Tetragonal RuWO5 from first principles

This crystal was built from TiWO5 (I4mm; itself made from Ta2O5 by substitution) by replacing Ti by Sn, then replacing Sn by Ru.

How was it computed?
Structure relaxed by PBEsol in our DFT code. Also run on that structure: the hybrid HSE06 (our DFT code) and r2SCAN+rVV10 (VASP). Relaxed separately: the machine-learned potential SevenNet-0.

Computing times, on virtual CPUs of a shared Intel Xeon (Granite Rapids) server
Method | k-points | One run
PBEsol (our DFT code) | 9×9×9 | 2.6 min on 2 CPUs
r2SCAN+rVV10 (VASP) | 9×9×9 | not given
HSE06 (our DFT code) | 5×5×5 | 7.9 min on 2 CPUs
SevenNet-0 | n/a | under 1 s on 1 CPU
One run is the wall time to compute the 7-atom cell from scratch, at fixed geometry with those k-points, plus any analysis of its bands, orbitals and charges, which differs between methods.

The density of states is a broadened average over interpolated bands, and can be 20% or more from the value at the Fermi level itself. The spins were started parallel, and another order may lie lower.

Where are the atoms?
The crystal is tetragonal (I4mm). Its primitive cell in POSCAR format:
RuWO5
1.0
-2.606 2.606 4.3287
2.606 -2.606 4.3287
2.606 2.606 -4.3287
O Ru W
5 1 1
Direct
0.9963 0.9963 0
0.5007 0.0096 0
0.0096 0.5007 0
0.0096 0.0096 0.5089
0.5007 0.5007 0.4911
0.7796 0.7796 0
0.2035 0.2035 0

What does the calculation predict?
Property | Method and value
Formation energy (eV/atom) | PBEsol gives −1.379
Spin moment per atom (μB) | PBEsol gives 0.13, HSE06 gives 0.29, r2SCAN+rVV10 gives 0.21
Volume per atom (Å³) | PBEsol gives 16.80, SevenNet-0 gives 17.68
Density of states at E_F (states/eV per atom) | PBEsol gives 0.59, r2SCAN+rVV10 gives 0.36

It has no band gap in PBEsol, and the states at the Fermi level are mainly Ru d and O p.

What is known of its stability?
At 0 K, SevenNet-0 finds it unstable, with imaginary vibration at the zone centre (down to 94i cm⁻¹).